Relaxed structures: AgBr

In AgBr, every Br atom was replaced by F, Cl or I. Each began in the structure of AgBr, and the atoms and the lattice relaxed within its symmetry.

AgCl (Fm-3m), held on the lattice of AgBr, relaxed in PBEsol (Quantum ESPRESSO):
{"group": "Fm-3m", "cell": {"a": 5.669}, "sites": [["Ag", "4a", 0, 0, 0], ["Cl", "4b", 0, 0, 0.5]]}
